Relaxed structures: Te

In pure Te at 1.5 GPa, every Te atom was replaced by S or Se. Each began in the structure of Te, and the atoms and the lattice relaxed at 1.5 GPa within its symmetry.

Te (Pm-3m), at 1.5 GPa, relaxed in r2SCAN (VASP):
{"group": "Pm-3m", "cell": {"a": 3.16}, "sites": [["Te", "1a", 0, 0, 0]]}

Te (Pm-3m), at 1.5 GPa, relaxed in WC (Quantum ESPRESSO):
{"group": "Pm-3m", "cell": {"a": 3.128}, "sites": [["Te", "1a", 0, 0, 0]]}

Te (Pm-3m), at 1.5 GPa, relaxed in r2SCAN-L (VASP):
{"group": "Pm-3m", "cell": {"a": 3.165}, "sites": [["Te", "1a", 0, 0, 0]]}

Te (Pm-3m), at 1.5 GPa, relaxed in rSCAN (GPAW):
{"group": "Pm-3m", "cell": {"a": 3.157}, "sites": [["Te", "1a", 0, 0, 0]]}

Te (Pm-3m), at 1.5 GPa, relaxed in HSE12s (VASP):
{"group": "Pm-3m", "cell": {"a": 3.125}, "sites": [["Te", "1a", 0, 0, 0]]}

S (Pm-3m), at 1.5 GPa, relaxed in r2SCAN (VASP):
{"group": "Pm-3m", "cell": {"a": 2.554}, "sites": [["S", "1a", 0, 0, 0]]}

S (Pm-3m), at 1.5 GPa, relaxed in PBEsol (VASP):
{"group": "Pm-3m", "cell": {"a": 2.528}, "sites": [["S", "1a", 0, 0, 0]]}

S (Pm-3m), at 1.5 GPa, relaxed in WC (Quantum ESPRESSO):
{"group": "Pm-3m", "cell": {"a": 2.534}, "sites": [["S", "1a", 0, 0, 0]]}

S (Pm-3m), at 1.5 GPa, relaxed in r2SCAN-L (VASP):
{"group": "Pm-3m", "cell": {"a": 2.566}, "sites": [["S", "1a", 0, 0, 0]]}

S (Pm-3m), at 1.5 GPa, relaxed in rSCAN (GPAW):
{"group": "Pm-3m", "cell": {"a": 2.553}, "sites": [["S", "1a", 0, 0, 0]]}

S (Pm-3m), at 1.5 GPa, relaxed in HSE06 (VASP):
{"group": "Pm-3m", "cell": {"a": 2.522}, "sites": [["S", "1a", 0, 0, 0]]}

S (Pm-3m), at 1.5 GPa, relaxed in HSE12s (VASP):
{"group": "Pm-3m", "cell": {"a": 2.51}, "sites": [["S", "1a", 0, 0, 0]]}

Se (Pm-3m), at 1.5 GPa, relaxed in r2SCAN (VASP):
{"group": "Pm-3m", "cell": {"a": 2.796}, "sites": [["Se", "1a", 0, 0, 0]]}

Se (Pm-3m), at 1.5 GPa, relaxed in PBEsol (VASP):
{"group": "Pm-3m", "cell": {"a": 2.77}, "sites": [["Se", "1a", 0, 0, 0]]}

Se (Pm-3m), at 1.5 GPa, relaxed in WC (Quantum ESPRESSO):
{"group": "Pm-3m", "cell": {"a": 2.773}, "sites": [["Se", "1a", 0, 0, 0]]}

Se (Pm-3m), at 1.5 GPa, relaxed in r2SCAN-L (VASP):
{"group": "Pm-3m", "cell": {"a": 2.814}, "sites": [["Se", "1a", 0, 0, 0]]}

Se (Pm-3m), at 1.5 GPa, relaxed in rSCAN (GPAW):
{"group": "Pm-3m", "cell": {"a": 2.796}, "sites": [["Se", "1a", 0, 0, 0]]}

Se (Pm-3m), at 1.5 GPa, relaxed in HSE06 (VASP):
{"group": "Pm-3m", "cell": {"a": 2.77}, "sites": [["Se", "1a", 0, 0, 0]]}

Se (Pm-3m), at 1.5 GPa, relaxed in HSE12s (VASP):
{"group": "Pm-3m", "cell": {"a": 2.759}, "sites": [["Se", "1a", 0, 0, 0]]}
